Relaxed structures from a DFT study of C on Cd's site in CdS (F-43m)

They can include metastable forms and reference structures, such as a clean host or a free molecule. Learned potentials proposed many of the starting structures, and made any amorphous part.

A periodic cell (CCd26S27, charge -2), relaxed in HSE06:
54
Lattice="-8.8163 0 8.8163 0 8.8163 8.8163 -8.8163 8.8163 0" pbc="T T T"
Cd -5.864 5.85 0.053
Cd -3.042 5.8 2.848
S -4.512 4.397 4.392
S -10.349 10.347 4.423
S -7.383 7.366 4.451
Cd -5.819 0.288 5.772
Cd -0.14 5.981 5.843
Cd -2.966 3.034 5.881
Cd -5.984 5.845 5.922
Cd -8.881 8.861 5.867
Cd -2.841 8.73 5.99
S -7.44 4.381 7.392
S -4.489 7.319 7.381
S -10.339 7.393 7.374
S -7.407 10.327 7.357
S -13.218 10.432 7.409
S -10.371 13.287 7.379
S -15.694 7.951 7.825
Cd -11.809 8.878 8.847
Cd -5.872 8.898 8.825
Cd -8.892 11.821 8.811
Cd -6.034 2.921 8.944
Cd -8.853 5.909 8.854
Cd -11.814 14.753 8.95
S -10.338 4.385 10.248
S -4.352 10.433 10.152
S -13.27 7.404 10.325
S -7.386 7.435 10.301
S -10.342 10.358 10.32
S -7.413 13.267 10.299
S -10.353 16.191 10.334
S -16.237 10.288 10.397
S -13.312 13.233 10.37
Cd -2.955 8.9 11.659
Cd -5.962 11.714 11.719
Cd -8.816 2.989 11.754
Cd -5.942 5.951 11.792
Cd -14.739 8.926 11.812
Cd -8.863 8.896 11.808
Cd -8.93 14.776 11.783
Cd -11.807 11.819 11.861
S -10.426 7.331 13.048
S -13.286 16.296 13.215
S -7.531 10.439 13.328
S -16.228 13.314 13.299
S -10.313 13.261 13.296
S -13.178 10.259 13.371
Cd -14.725 11.796 14.701
Cd -11.825 14.776 14.661
Cd -9.368 11.662 15.204
C -8.436 7.682 15.956
S -13.28 13.293 16.142
S -9.537 8.849 16.358
Cd -11.45 11.692 17.182

A periodic cell (CCd26S27, charge +2), relaxed in DD-RSH-CAM:
54
Lattice="-8.8163 0 8.8163 0 8.8163 8.8163 -8.8163 8.8163 0" pbc="T T T"
Cd -5.943 5.963 0.151
Cd -3.19 3.167 0.278
Cd -5.862 2.978 2.93
Cd -5.794 8.607 3.017
Cd -0.26 3.177 3.239
S -4.369 4.426 4.388
S -7.388 7.303 4.41
S -10.309 10.237 4.434
Cd -5.734 0.1 5.747
Cd -8.67 2.937 5.85
Cd -2.949 8.618 5.849
Cd -2.918 2.975 5.884
Cd -11.753 5.852 5.933
Cd -5.839 5.906 5.859
Cd -8.788 8.82 5.898
Cd -5.908 11.718 5.943
Cd -0.141 5.96 5.965
S -7.322 4.425 7.332
S -10.266 7.329 7.338
S -13.168 10.268 7.327
S -4.382 7.3 7.405
S -7.362 10.265 7.394
S -10.313 13.242 7.398
C -8.248 0.302 8.25
Cd -5.847 2.937 8.683
Cd -8.758 5.936 8.782
Cd -5.861 8.816 8.81
Cd -11.659 8.854 8.79
Cd -8.806 11.79 8.826
Cd -11.798 14.64 8.987
S -16.373 9.829 9.64
S -10.23 4.434 10.262
S -7.308 7.329 10.287
S -13.143 7.37 10.255
S -4.402 10.242 10.331
S -10.273 10.313 10.295
S -7.374 13.246 10.328
S -10.276 16.091 10.285
S -13.337 13.08 10.357
Cd -11.729 5.894 11.746
Cd -8.769 8.849 11.674
Cd -11.694 17.514 11.714
Cd -11.782 11.687 11.801
Cd -14.731 14.667 11.781
Cd -8.964 14.65 11.804
S -10.233 7.365 13.158
S -7.306 10.271 13.179
S -13.223 16.087 13.246
S -13.251 10.207 13.3
S -10.333 13.09 13.345
S -16.198 13.282 13.368
S -13.327 13.283 16.229
S -16.328 16.524 16.33
S -9.645 9.834 16.379

A periodic cell (CCd26S27, charge +1, net moment 1 μB), relaxed in DD-RSH-CAM:
54
Lattice="-8.8163 0 8.8163 0 8.8163 8.8163 -8.8163 8.8163 0" pbc="T T T"
Cd -2.9 2.9 0.077
C -0.414 0.357 0.423
Cd -0.079 2.907 2.909
Cd -8.7 5.947 2.866
Cd -5.932 8.7 2.875
Cd -2.954 0.099 2.954
Cd -5.914 2.987 2.969
Cd -2.98 5.916 2.979
S -7.392 7.391 4.449
S -4.451 4.441 4.454
S -10.318 10.319 4.457
Cd -8.655 2.957 5.841
Cd -2.97 2.986 5.915
Cd -5.902 5.924 5.901
Cd -2.883 8.695 5.921
Cd -8.864 8.87 5.933
S -10.303 7.334 7.341
S -13.235 10.232 7.315
S -7.338 10.306 7.34
S -10.239 13.245 7.322
S -7.388 4.451 7.389
S -4.447 7.391 7.393
Cd -5.846 2.953 8.656
Cd -2.872 5.94 8.695
Cd -11.76 8.81 8.82
Cd -8.813 11.77 8.814
Cd -8.874 5.932 8.874
Cd -5.933 8.871 8.865
S -16.673 9.991 10.018
S -10.055 16.65 10.058
S -13.244 7.307 10.24
S -13.159 13.198 10.196
S -7.32 13.246 10.241
S -10.32 4.439 10.323
S -7.338 7.333 10.304
S -10.255 10.253 10.259
S -4.454 10.319 10.319
Cd -11.724 11.72 11.722
Cd -14.651 14.653 11.692
Cd -8.817 8.81 11.761
S -16.094 13.101 13.107
S -13.133 16.093 13.134
S -10.236 7.305 13.246
S -13.178 10.177 13.176
S -7.31 10.231 13.237
S -10.197 13.2 13.158
Cd -14.641 11.692 14.641
Cd -17.47 14.65 14.646
Cd -11.694 14.653 14.652
Cd -14.674 17.477 14.675
S -13.101 13.096 16.097
S -16.123 16.101 16.128
S -10.008 9.984 16.677
Cd -14.641 14.647 17.471

A periodic cell (CCd26S27), relaxed in DD-RSH-CAM:
54
Lattice="-8.8163 0 8.8163 0 8.8163 8.8163 -8.8163 8.8163 0" pbc="T T T"
Cd -3.3 3.228 0.27
Cd -3.094 5.848 2.818
Cd -11.631 8.773 2.902
Cd -6.003 8.894 2.981
Cd -8.781 11.806 3.069
S -4.481 4.395 4.374
S -7.388 7.321 4.483
S -10.335 10.313 4.466
Cd -5.635 0.243 5.73
Cd -2.997 8.646 5.783
Cd -8.607 2.881 5.894
Cd -2.951 3.029 5.879
Cd -11.732 5.889 5.924
Cd -5.906 5.865 5.918
Cd -8.864 8.829 5.897
Cd -5.994 11.784 5.895
Cd -0.295 6.081 6.002
S -7.325 4.367 7.429
S -4.411 7.293 7.388
S -10.317 7.361 7.408
S -7.402 10.288 7.389
S -13.191 10.404 7.415
S -10.379 13.257 7.423
S -15.946 8.201 7.783
Cd -8.84 5.872 8.817
Cd -5.913 8.79 8.776
Cd -8.886 11.782 8.822
Cd -11.791 8.859 8.859
Cd -14.771 11.687 9.016
Cd -11.784 14.721 9.014
S -7.409 13.28 10.248
S -10.308 4.382 10.285
S -7.348 7.315 10.284
S -13.338 7.413 10.266
S -4.436 10.229 10.291
S -10.33 10.326 10.328
S -10.223 16.157 10.288
S -16.289 10.317 10.405
S -13.277 13.213 10.434
Cd -8.863 8.786 11.684
Cd -5.933 11.794 11.666
Cd -8.918 14.713 11.818
Cd -11.792 11.754 11.865
Cd -14.761 14.704 11.86
S -10.42 7.296 12.999
S -7.316 10.246 13.11
S -13.182 16.162 13.245
S -13.268 10.285 13.343
S -10.259 13.117 13.389
S -16.292 13.402 13.431
S -9.634 9.413 15.844
C -8.656 8.027 15.897
S -13.356 13.318 16.177
Cd -14.873 14.847 17.602

A periodic cell (CCd26S27, charge -1, net moment 1 μB), relaxed in DD-RSH-CAM:
54
Lattice="-8.8163 0 8.8163 0 8.8163 8.8163 -8.8163 8.8163 0" pbc="T T T"
Cd -3.291 3.226 0.262
Cd -3.094 5.867 2.819
Cd -11.628 8.775 2.887
Cd -5.972 8.908 2.975
S -4.476 4.388 4.355
S -10.324 10.323 4.446
S -7.38 7.323 4.463
Cd -14.511 8.934 5.837
Cd -2.947 3.029 5.871
Cd -5.931 5.829 5.902
Cd -11.724 5.87 5.897
Cd -2.931 8.73 5.85
Cd -8.859 8.83 5.876
Cd -5.987 11.815 5.89
Cd -0.276 6.173 5.982
S -7.368 4.313 7.37
S -4.428 7.278 7.355
S -10.31 7.359 7.39
S -7.396 10.293 7.372
S -13.163 10.413 7.404
S -10.351 13.267 7.381
S -15.949 8.212 7.801
Cd -8.82 5.846 8.775
Cd -5.905 8.779 8.753
Cd -8.885 11.799 8.807
Cd -11.778 8.874 8.852
Cd -14.767 11.694 8.972
Cd -11.762 14.729 8.963
S -10.307 4.399 10.282
S -7.347 7.303 10.256
S -13.32 7.426 10.261
S -4.441 10.226 10.278
S -10.307 10.333 10.324
S -7.392 13.266 10.252
S -10.223 16.131 10.302
S -16.257 10.367 10.438
S -13.264 13.22 10.4
Cd -8.84 8.785 11.694
Cd -5.956 11.759 11.697
Cd -14.736 14.712 11.837
Cd -8.919 14.678 11.827
Cd -17.582 11.848 11.895
Cd -11.786 11.768 11.854
S -10.46 7.351 12.981
S -7.3 10.2 13.137
S -13.163 16.162 13.232
S -13.257 10.307 13.356
S -10.242 13.083 13.399
S -16.279 13.443 13.427
Cd -8.753 11.472 14.805
C -8.705 8.028 15.907
S -9.732 9.439 16.08
S -13.358 13.341 16.19
Cd -14.924 14.911 17.598

A periodic cell (CCd26S27, charge -2), relaxed in DD-RSH-CAM:
54
Lattice="-8.8163 0 8.8163 0 8.8163 8.8163 -8.8163 8.8163 0" pbc="T T T"
Cd -5.865 5.849 0.053
Cd -3.042 5.801 2.848
S -4.513 4.398 4.391
S -10.349 10.349 4.424
S -7.382 7.366 4.452
Cd -5.82 0.287 5.775
Cd -0.147 5.978 5.839
Cd -2.966 3.036 5.881
Cd -5.983 5.843 5.923
Cd -8.881 8.86 5.866
Cd -2.839 8.742 5.996
S -7.442 4.378 7.39
S -4.487 7.322 7.379
S -10.339 7.393 7.374
S -7.407 10.327 7.356
S -13.217 10.433 7.408
S -10.369 13.29 7.381
S -15.696 7.957 7.831
Cd -11.809 8.877 8.846
Cd -5.872 8.898 8.824
Cd -8.891 11.819 8.812
Cd -6.035 2.917 8.943
Cd -8.854 5.906 8.854
Cd -11.813 14.756 8.95
S -10.342 4.382 10.245
S -4.356 10.434 10.155
S -13.271 7.404 10.324
S -7.387 7.435 10.3
S -10.343 10.358 10.319
S -7.415 13.267 10.3
S -10.347 16.195 10.332
S -16.244 10.285 10.394
S -13.312 13.232 10.368
Cd -2.953 8.901 11.658
Cd -5.964 11.714 11.721
Cd -8.818 2.99 11.755
Cd -5.94 5.951 11.791
Cd -14.742 8.924 11.81
Cd -8.864 8.897 11.807
Cd -8.928 14.776 11.783
Cd -11.806 11.819 11.861
S -10.429 7.336 13.052
S -13.284 16.297 13.214
S -7.533 10.441 13.328
S -16.226 13.316 13.299
S -10.31 13.26 13.297
S -13.18 10.259 13.367
Cd -14.723 11.795 14.701
Cd -11.825 14.775 14.661
Cd -9.353 11.653 15.19
C -8.433 7.684 15.962
S -13.28 13.292 16.144
S -9.528 8.851 16.36
Cd -11.459 11.68 17.188

A periodic cell (CCd26S27, charge +2), relaxed in HSE06:
54
Lattice="-8.8163 0 8.8163 0 8.8163 8.8163 -8.8163 8.8163 0" pbc="T T T"
Cd -2.974 2.935 0.13
C -0.572 0.303 0.572
Cd -2.971 5.909 2.95
Cd -8.683 5.954 2.851
Cd -0.146 2.939 2.967
Cd -5.859 8.626 2.964
Cd -3.079 0.102 3.062
S -4.44 4.423 4.423
S -7.396 7.367 4.466
S -10.326 10.272 4.455
Cd -8.56 3.177 5.573
Cd -3.026 8.614 5.784
Cd -2.955 2.976 5.894
Cd -5.902 5.895 5.886
Cd -8.863 8.85 5.956
S -10.329 7.328 7.342
S -13.236 10.23 7.3
S -7.355 10.316 7.336
S -10.251 13.255 7.303
S -7.405 4.43 7.372
S -4.477 7.374 7.374
Cd -5.616 3.172 8.536
Cd -2.874 5.958 8.67
Cd -11.772 8.815 8.825
Cd -5.973 8.854 8.841
Cd -8.826 11.792 8.804
Cd -8.877 5.94 8.852
S -16.806 9.836 10.077
S -10.122 16.518 10.12
S -13.258 7.293 10.222
S -10.269 10.268 10.242
S -7.316 13.248 10.229
S -13.122 13.284 10.23
S -10.309 4.418 10.295
S -7.362 7.33 10.301
S -4.466 10.27 10.306
Cd -5.88 5.853 11.709
Cd -8.847 8.818 11.74
Cd -11.728 11.719 11.693
Cd -5.907 11.789 11.748
S -16.119 13.083 13.1
S -10.259 13.284 13.087
S -10.239 7.295 13.235
S -13.204 10.214 13.152
S -7.319 10.228 13.209
S -13.214 16.094 13.194
Cd -14.667 11.695 14.647
Cd -17.47 14.654 14.647
Cd -11.731 14.665 14.67
Cd -14.758 17.499 14.734
S -13.107 13.072 16.1
S -16.179 16.1 16.165
S -10.08 9.827 16.811
Cd -14.657 14.645 17.445

A periodic cell (CCd26S27, charge +2), relaxed in DD-RSH-CAM:
54
Lattice="-8.8163 0 8.8163 0 8.8163 8.8163 -8.8163 8.8163 0" pbc="T T T"
Cd -2.97 2.931 0.127
C -0.561 0.306 0.56
Cd -8.683 5.955 2.85
Cd -0.144 2.936 2.964
Cd -2.972 5.908 2.95
Cd -5.864 8.63 2.958
Cd -3.076 0.098 3.06
S -4.442 4.424 4.424
S -7.397 7.369 4.466
S -10.326 10.272 4.454
Cd -8.572 3.164 5.589
Cd -3.018 8.621 5.792
Cd -2.957 2.975 5.895
Cd -5.904 5.895 5.888
Cd -8.864 8.849 5.957
S -10.33 7.328 7.342
S -13.239 10.23 7.302
S -7.355 10.317 7.336
S -10.251 13.256 7.302
S -7.408 4.431 7.375
S -4.478 7.377 7.375
Cd -5.633 3.159 8.548
Cd -2.873 5.96 8.67
Cd -11.773 8.814 8.824
Cd -5.974 8.854 8.842
Cd -8.827 11.792 8.805
Cd -8.877 5.94 8.852
S -16.798 9.837 10.062
S -10.112 16.531 10.109
S -13.259 7.293 10.222
S -10.269 10.268 10.243
S -7.315 13.249 10.229
S -13.124 13.284 10.229
S -10.31 4.417 10.295
S -7.362 7.33 10.302
S -4.464 10.27 10.306
Cd -5.879 5.853 11.709
Cd -8.846 8.818 11.741
Cd -11.727 11.721 11.693
Cd -5.907 11.787 11.75
S -16.118 13.083 13.099
S -10.257 13.284 13.089
S -10.239 7.295 13.236
S -13.202 10.213 13.151
S -7.321 10.228 13.212
S -13.217 16.096 13.197
Cd -14.666 11.694 14.646
Cd -17.47 14.654 14.648
Cd -11.731 14.665 14.668
Cd -14.762 17.499 14.737
S -13.106 13.072 16.099
S -16.187 16.105 16.174
S -10.066 9.827 16.802
Cd -14.658 14.644 17.445

A periodic cell (CCd26S27, charge +1, atomic moments summing to 0.5 μB), relaxed in r2SCAN:
54
Lattice="-8.8163 0 8.8163 0 8.8163 8.8163 -8.8163 8.8163 0" pbc="T T T"
Cd -2.975 2.953 0.149
Cd -5.956 5.951 0.103
Cd -5.848 2.986 2.895
Cd -5.948 8.717 2.878
Cd -0.152 2.95 2.971
S -4.365 4.442 4.367
S -7.393 7.309 4.378
S -10.315 10.224 4.393
Cd -2.894 2.985 5.845
Cd -5.84 5.926 5.839
Cd -5.873 0.093 5.874
Cd -8.75 2.887 5.93
Cd -2.891 8.714 5.938
Cd -8.808 8.809 5.874
Cd -5.905 11.723 5.904
Cd -0.111 5.942 5.95
S -7.309 4.437 7.31
S -10.296 7.329 7.325
S -13.173 10.32 7.315
S -4.376 7.307 7.396
S -7.369 10.257 7.375
S -10.311 13.251 7.397
C -8.395 0.355 8.405
Cd -5.92 2.895 8.746
Cd -8.757 5.933 8.756
Cd -5.871 8.809 8.813
Cd -11.7 8.871 8.77
Cd -8.817 11.772 8.82
Cd -11.798 14.659 8.991
S -16.439 9.985 9.787
S -10.238 4.442 10.238
S -13.19 7.39 10.24
S -7.324 7.329 10.299
S -4.39 10.226 10.32
S -10.297 10.314 10.299
S -13.343 13.097 10.344
S -7.393 13.254 10.312
S -10.293 16.125 10.3
Cd -11.728 5.923 11.728
Cd -8.77 8.873 11.7
Cd -11.814 11.699 11.816
Cd -14.752 14.646 11.802
Cd -8.989 14.654 11.802
Cd -11.767 17.464 11.767
S -10.239 7.393 13.192
S -7.314 10.32 13.179
S -13.276 10.168 13.272
S -16.258 13.194 13.294
S -13.315 16.1 13.318
S -10.339 13.093 13.35
Cd -11.801 14.645 14.75
S -13.294 13.197 16.259
S -9.783 9.978 16.449
S -16.396 16.643 16.399
